Computed properties of Mg8SSe4Te3 (P3m1)

This crystal was derived from Cd8SSe4Te3 (P3m1; itself made from CdSe by substitution) by replacing Cd by Mg.

Method
The geometry is from PBE (VASP, 450 eV cutoff) under symmetry constraints. Values from the machine-learned potential PET-OMat-S follow a separate relaxation.

Computing times, on virtual CPUs of a shared server
Method | k-points | One run
PBE (VASP) | 7×7×1 | 3.3 min on 1 CPU
PET-OMat-S | n/a | under 1 s on 1 CPU
One run is the wall time to compute the 16-atom cell from scratch, at fixed geometry with those k-points, plus any analysis of its bands, orbitals and charges, which differs between methods.

Spin-orbit coupling is left out of the properties listed below, though the crystal holds Te. The formation energy's elemental references include the S8 molecule.

Properties
Band gap (eV): PBE gives 1.53
Formation energy (eV/atom): PBE gives −1.107, PET-OMat-S gives −1.107
Volume per atom (Å³): PBE gives 29.03, PET-OMat-S gives 29.09
Bulk modulus (GPa): PET-OMat-S gives 40

In PBE the gap is direct; the valence edge is mainly Te p.

Stability
At 0 K, PET-OMat-S finds no imaginary vibration in a supercell of 64 atoms.

Structure
The crystal is trigonal (P3m1). Its primitive cell in POSCAR format:
Mg8SSe4Te3
1.0
-2.1797 3.7754 0
-2.1797 -3.7754 0
0 0 28.2189
S Se Mg Te
1 4 8 3
Direct
0.3333 0.6667 0.6005
0.6667 0.3333 0.2287
0.3333 0.6667 0.3477
0.6667 0.3333 0.7134
0.3333 0.6667 0.8322
0.6667 0.3333 0.1366
0.3333 0.6667 0.2557
0.6667 0.3333 0.3743
0.3333 0.6667 0.5135
0.6667 0.3333 0.6215
0.3333 0.6667 0.7401
0.6667 0.3333 0.8588
0.3333 0.6667 0.9977
0.3333 0.6667 0.0976
0.6667 0.3333 0.4744
0.6667 0.3333 0.9589